Relaxed structures: InGa5P3As3

Hydrostatic pressure was applied to InGa5P3As3. The atoms and the lattice relaxed at each pressure.

InGa5P3As3 (P3m1), at 1.5 GPa, relaxed in PBE (VASP):
{"group": "P3m1", "cell": {"a": 4.002, "c": 19.622}, "sites": [["As", "1b", "1/3", "2/3", 0.2981], ["As", "1c", "2/3", "1/3", 0.4664], ["As", "1c", "2/3", "1/3", 0.9517], ["Ga", "1a", 0, 0, 0.5092], ["Ga", "1a", 0, 0, 0.9943], ["Ga", "1b", "1/3", "2/3", 0.6675], ["Ga", "1c", "2/3", "1/3", 0.3409], ["Ga", "1c", "2/3", "1/3", 0.8259], ["In", "1b", "1/3", "2/3", 0.1634], ["P", "1a", 0, 0, 0.1144], ["P", "1a", 0, 0, 0.6298], ["P", "1b", "1/3", "2/3", 0.7884]]}

InGa5P3As3 (P3m1), at 3 GPa, relaxed in PBE (VASP):
{"group": "P3m1", "cell": {"a": 3.975, "c": 19.496}, "sites": [["As", "1b", "1/3", "2/3", 0.2981], ["As", "1c", "2/3", "1/3", 0.4664], ["As", "1c", "2/3", "1/3", 0.9515], ["Ga", "1a", 0, 0, 0.5092], ["Ga", "1a", 0, 0, 0.9942], ["Ga", "1b", "1/3", "2/3", 0.6674], ["Ga", "1c", "2/3", "1/3", 0.3409], ["Ga", "1c", "2/3", "1/3", 0.8258], ["In", "1b", "1/3", "2/3", 0.1636], ["P", "1a", 0, 0, 0.1143], ["P", "1a", 0, 0, 0.63], ["P", "1b", "1/3", "2/3", 0.7885]]}

InGa5P3As3 (P3m1), at 4.5 GPa, relaxed in PBE (VASP):
{"group": "P3m1", "cell": {"a": 3.95, "c": 19.382}, "sites": [["As", "1b", "1/3", "2/3", 0.2982], ["As", "1c", "2/3", "1/3", 0.4664], ["As", "1c", "2/3", "1/3", 0.9514], ["Ga", "1a", 0, 0, 0.5093], ["Ga", "1a", 0, 0, 0.994], ["Ga", "1b", "1/3", "2/3", 0.6674], ["Ga", "1c", "2/3", "1/3", 0.341], ["Ga", "1c", "2/3", "1/3", 0.8257], ["In", "1b", "1/3", "2/3", 0.1638], ["P", "1a", 0, 0, 0.1142], ["P", "1a", 0, 0, 0.6301], ["P", "1b", "1/3", "2/3", 0.7885]]}
